Relaxed structures: TaNb3VN5

One point defect at a time was put into TaNb3VN5: N vacancy (site 4 of 5); Nb vacancy (site 1 of 3); Nb vacancy (site 3 of 3). The perfect cell has 40 atoms. Its lattice was held, and the atoms relaxed.

TaNb3VN5 (P3m1), relaxed in r2SCAN:
{"group": "P3m1", "cell": {"a": 2.915, "c": 14.154}, "sites": [["N", "1c", "2/3", "1/3", 0.004], ["N", "1c", "2/3", "1/3", 0.2085], ["N", "1c", "2/3", "1/3", 0.3915], ["N", "1c", "2/3", "1/3", 0.5968], ["N", "1c", "2/3", "1/3", 0.7992], ["Nb", "1a", 0, 0, 0.1065], ["Nb", "1a", 0, 0, 0.4934], ["Nb", "1a", 0, 0, 0.9022], ["Ta", "1a", 0, 0, 0.6979], ["V", "1a", 0, 0, 0.3]]}

TaNb3VN5 (P3m1), relaxed in PBEsol:
{"group": "P3m1", "cell": {"a": 2.898, "c": 14.067}, "sites": [["N", "1c", "2/3", "1/3", 0.0041], ["N", "1c", "2/3", "1/3", 0.2085], ["N", "1c", "2/3", "1/3", 0.3914], ["N", "1c", "2/3", "1/3", 0.5965], ["N", "1c", "2/3", "1/3", 0.7995], ["Nb", "1a", 0, 0, 0.1066], ["Nb", "1a", 0, 0, 0.4933], ["Nb", "1a", 0, 0, 0.9023], ["Ta", "1a", 0, 0, 0.6979], ["V", "1a", 0, 0, 0.2999]]}

TaNb3VN5 (P3m1), relaxed in r2SCAN+D3(BJ):
{"group": "P3m1", "cell": {"a": 2.904, "c": 14.11}, "sites": [["N", "1c", "2/3", "1/3", 0.2008], ["N", "1c", "2/3", "1/3", 0.4033], ["N", "1c", "2/3", "1/3", 0.6087], ["N", "1c", "2/3", "1/3", 0.7913], ["N", "1c", "2/3", "1/3", 0.9959], ["Nb", "1a", 0, 0, 0.0978], ["Nb", "1a", 0, 0, 0.5066], ["Nb", "1a", 0, 0, 0.8934], ["Ta", "1a", 0, 0, 0.3021], ["V", "1a", 0, 0, 0.7]]}

A neutral N vacancy (site 4 of 5) in TaNb3VN5 (P3m1), 40-atom cell, relaxed in r2SCAN:
{"group": "P3m1", "cell": {"a": 5.829, "c": 14.154}, "sites": [["N", "1a", 0, 0, 0.0044], ["N", "1a", 0, 0, 0.2079], ["N", "1a", 0, 0, 0.3905], ["N", "1a", 0, 0, 0.8008], ["N", "3d", 0, 0.5, 0.3915], ["N", "3d", 0, 0.5, 0.0039], ["N", "3d", 0.0002, 0.5001, 0.2085], ["N", "3d", 0.0005, 0.5002, 0.799], ["N", "3d", 0.0013, 0.5006, 0.5969], ["Nb", "1c", "2/3", "1/3", 0.1066], ["Nb", "1c", "2/3", "1/3", 0.4937], ["Nb", "1c", "2/3", "1/3", 0.903], ["Nb", "3d", 0.1664, 0.3327, 0.9027], ["Nb", "3d", 0.1666, 0.3332, 0.4917], ["Nb", "3d", 0.1667, 0.3334, 0.1066], ["Ta", "1c", "2/3", "1/3", 0.6974], ["Ta", "3d", 0.1663, 0.3327, 0.6995], ["V", "1c", "2/3", "1/3", 0.2992], ["V", "3d", 0.1663, 0.3326, 0.2996]]}

A neutral N vacancy (site 4 of 5) in TaNb3VN5 (P3m1), 40-atom cell, relaxed in PBEsol:
{"group": "P3m1", "cell": {"a": 5.796, "c": 14.067}, "sites": [["N", "1b", "1/3", "2/3", 0.0045], ["N", "1b", "1/3", "2/3", 0.2081], ["N", "1b", "1/3", "2/3", 0.3909], ["N", "1b", "1/3", "2/3", 0.8006], ["N", "3d", 0.3334, 0.1667, 0.004], ["N", "3d", 0.3335, 0.1667, 0.3913], ["N", "3d", 0.3336, 0.1668, 0.2086], ["N", "3d", 0.334, 0.167, 0.7994], ["N", "3d", 0.3343, 0.1671, 0.5966], ["Nb", "1a", 0, 0, 0.1066], ["Nb", "1a", 0, 0, 0.4935], ["Nb", "1a", 0, 0, 0.9031], ["Nb", "3d", 0.0003, 0.5001, 0.4917], ["Nb", "3d", 0.0006, 0.5003, 0.9027], ["Nb", "3d", 0.5, 0.0001, 0.1067], ["Ta", "1a", 0, 0, 0.6974], ["Ta", "3d", 0.0009, 0.5004, 0.6993], ["V", "1a", 0, 0, 0.2992], ["V", "3d", 0.0006, 0.5003, 0.2997]]}

A neutral N vacancy (site 4 of 5) in TaNb3VN5 (P3m1), 40-atom cell, relaxed in r2SCAN+D3(BJ):
{"group": "P3m1", "cell": {"a": 5.807, "c": 14.11}, "sites": [["N", "1a", 0, 0, 0.0044], ["N", "1a", 0, 0, 0.2081], ["N", "1a", 0, 0, 0.3904], ["N", "1a", 0, 0, 0.8008], ["N", "3d", 0.0001, 0.5, 0.004], ["N", "3d", 0.0001, 0.5, 0.3913], ["N", "3d", 0.0002, 0.5001, 0.2087], ["N", "3d", 0.0005, 0.5003, 0.799], ["N", "3d", 0.0012, 0.5006, 0.5968], ["Nb", "1c", "2/3", "1/3", 0.1067], ["Nb", "1c", "2/3", "1/3", 0.4936], ["Nb", "1c", "2/3", "1/3", 0.903], ["Nb", "3d", 0.1664, 0.3328, 0.9027], ["Nb", "3d", 0.1664, 0.3328, 0.4917], ["Nb", "3d", 0.1667, 0.3334, 0.1067], ["Ta", "1c", "2/3", "1/3", 0.6974], ["Ta", "3d", 0.1662, 0.3324, 0.6994], ["V", "1c", "2/3", "1/3", 0.2992], ["V", "3d", 0.1663, 0.3326, 0.2997]]}

A neutral Nb vacancy (site 1 of 3) in TaNb3VN5 (P3m1), 40-atom cell, relaxed in r2SCAN:
{"group": "P3m1", "cell": {"a": 5.829, "c": 14.154}, "sites": [["N", "1b", "1/3", "2/3", 0.0072], ["N", "1b", "1/3", "2/3", 0.205], ["N", "1b", "1/3", "2/3", 0.391], ["N", "1b", "1/3", "2/3", 0.5969], ["N", "1b", "1/3", "2/3", 0.7992], ["N", "3d", 0.3321, 0.1661, 0.8013], ["N", "3d", 0.3322, 0.1661, 0.5968], ["N", "3d", 0.3332, 0.1666, 0.3897], ["N", "3d", 0.3496, 0.1748, 0.0035], ["N", "3d", 0.3498, 0.1749, 0.2094], ["Nb", "1a", 0, 0, 0.4915], ["Nb", "1a", 0, 0, 0.9128], ["Nb", "3d", 0.0002, 0.5001, 0.4927], ["Nb", "3d", 0.5015, 0.0029, 0.9034], ["Nb", "3d", 0.5054, 0.0108, 0.1063], ["Ta", "1a", 0, 0, 0.6999], ["Ta", "3d", 0.0002, 0.5001, 0.6988], ["V", "1a", 0, 0, 0.2889], ["V", "3d", 0.503, 0.006, 0.2984]]}

A neutral Nb vacancy (site 1 of 3) in TaNb3VN5 (P3m1), 40-atom cell, relaxed in PBEsol:
{"group": "P3m1", "cell": {"a": 5.796, "c": 14.067}, "sites": [["N", "1b", "1/3", "2/3", 0.0067], ["N", "1b", "1/3", "2/3", 0.2056], ["N", "1b", "1/3", "2/3", 0.391], ["N", "1b", "1/3", "2/3", 0.5966], ["N", "1b", "1/3", "2/3", 0.7994], ["N", "3d", 0.332, 0.166, 0.8015], ["N", "3d", 0.3321, 0.166, 0.5966], ["N", "3d", 0.3328, 0.1664, 0.3896], ["N", "3d", 0.3498, 0.1749, 0.0033], ["N", "3d", 0.3505, 0.1753, 0.2096], ["Nb", "1a", 0, 0, 0.4914], ["Nb", "1a", 0, 0, 0.9126], ["Nb", "3d", 0.0002, 0.5001, 0.4926], ["Nb", "3d", 0.5014, 0.0027, 0.9035], ["Nb", "3d", 0.5047, 0.0095, 0.1064], ["Ta", "1a", 0, 0, 0.6999], ["Ta", "3d", 0.0002, 0.5001, 0.6988], ["V", "1a", 0, 0, 0.2892], ["V", "3d", 0.5027, 0.0055, 0.2985]]}

A neutral Nb vacancy (site 1 of 3) in TaNb3VN5 (P3m1), 40-atom cell, relaxed in r2SCAN+D3(BJ):
{"group": "P3m1", "cell": {"a": 5.807, "c": 14.11}, "sites": [["N", "1b", "1/3", "2/3", 0.0072], ["N", "1b", "1/3", "2/3", 0.2052], ["N", "1b", "1/3", "2/3", 0.3908], ["N", "1b", "1/3", "2/3", 0.5968], ["N", "1b", "1/3", "2/3", 0.7993], ["N", "3d", 0.332, 0.166, 0.8014], ["N", "3d", 0.3322, 0.1661, 0.5968], ["N", "3d", 0.333, 0.1665, 0.3895], ["N", "3d", 0.349, 0.1745, 0.0037], ["N", "3d", 0.3491, 0.1746, 0.2093], ["Nb", "1a", 0, 0, 0.4914], ["Nb", "1a", 0, 0, 0.9128], ["Nb", "3d", 0.0002, 0.5001, 0.4926], ["Nb", "3d", 0.5014, 0.0028, 0.9035], ["Nb", "3d", 0.5052, 0.0103, 0.1064], ["Ta", "1a", 0, 0, 0.6999], ["Ta", "3d", 0.0002, 0.5001, 0.6988], ["V", "1a", 0, 0, 0.2888], ["V", "3d", 0.5029, 0.0057, 0.2984]]}

A neutral Nb vacancy (site 3 of 3) in TaNb3VN5 (P3m1), 40-atom cell, relaxed in r2SCAN:
{"group": "P3m1", "cell": {"a": 5.829, "c": 14.154}, "sites": [["N", "1b", "1/3", "2/3", 0.0008], ["N", "1b", "1/3", "2/3", 0.2087], ["N", "1b", "1/3", "2/3", 0.3917], ["N", "1b", "1/3", "2/3", 0.5971], ["N", "1b", "1/3", "2/3", 0.8023], ["N", "3d", 0.3309, 0.1655, 0.2063], ["N", "3d", 0.3313, 0.1657, 0.5992], ["N", "3d", 0.3321, 0.166, 0.3913], ["N", "3d", 0.3491, 0.1746, 0.7986], ["N", "3d", 0.3498, 0.1749, 0.0047], ["Nb", "1a", 0, 0, 0.0951], ["Nb", "1a", 0, 0, 0.4954], ["Nb", "3d", 0.0001, 0.5001, 0.4943], ["Nb", "3d", 0.5015, 0.003, 0.1053], ["Nb", "3d", 0.5054, 0.0108, 0.9022], ["Ta", "1a", 0, 0, 0.7088], ["Ta", "3d", 0.5013, 0.0026, 0.6991], ["V", "1a", 0, 0, 0.2975], ["V", "3d", 0.0006, 0.5003, 0.2991]]}

A neutral Nb vacancy (site 3 of 3) in TaNb3VN5 (P3m1), 40-atom cell, relaxed in PBEsol:
{"group": "P3m1", "cell": {"a": 5.796, "c": 14.067}, "sites": [["N", "1b", "1/3", "2/3", 0.0015], ["N", "1b", "1/3", "2/3", 0.2089], ["N", "1b", "1/3", "2/3", 0.3916], ["N", "1b", "1/3", "2/3", 0.5967], ["N", "1b", "1/3", "2/3", 0.802], ["N", "3d", 0.3309, 0.1654, 0.2064], ["N", "3d", 0.3311, 0.1656, 0.5988], ["N", "3d", 0.332, 0.166, 0.3911], ["N", "3d", 0.3493, 0.1747, 0.7987], ["N", "3d", 0.3501, 0.175, 0.0049], ["Nb", "1a", 0, 0, 0.0954], ["Nb", "1a", 0, 0, 0.4952], ["Nb", "3d", 0.0001, 0.5, 0.4942], ["Nb", "3d", 0.5014, 0.0028, 0.1053], ["Nb", "3d", 0.5047, 0.0094, 0.9024], ["Ta", "1a", 0, 0, 0.7086], ["Ta", "3d", 0.5012, 0.0024, 0.6991], ["V", "1a", 0, 0, 0.2975], ["V", "3d", 0.0005, 0.5003, 0.2991]]}

A neutral Nb vacancy (site 3 of 3) in TaNb3VN5 (P3m1), 40-atom cell, relaxed in r2SCAN+D3(BJ):
{"group": "P3m1", "cell": {"a": 5.807, "c": 14.11}, "sites": [["N", "1b", "1/3", "2/3", 0.0009], ["N", "1b", "1/3", "2/3", 0.2088], ["N", "1b", "1/3", "2/3", 0.3915], ["N", "1b", "1/3", "2/3", 0.597], ["N", "1b", "1/3", "2/3", 0.8023], ["N", "3d", 0.3308, 0.1654, 0.2065], ["N", "3d", 0.3312, 0.1656, 0.5991], ["N", "3d", 0.3321, 0.166, 0.3911], ["N", "3d", 0.3486, 0.1743, 0.7988], ["N", "3d", 0.3492, 0.1746, 0.0045], ["Nb", "1a", 0, 0, 0.0951], ["Nb", "1a", 0, 0, 0.4953], ["Nb", "3d", 0.0001, 0.5, 0.4942], ["Nb", "3d", 0.5014, 0.0029, 0.1053], ["Nb", "3d", 0.5052, 0.0103, 0.9023], ["Ta", "1a", 0, 0, 0.7089], ["Ta", "3d", 0.5013, 0.0025, 0.6992], ["V", "1a", 0, 0, 0.2975], ["V", "3d", 0.0005, 0.5003, 0.2991]]}
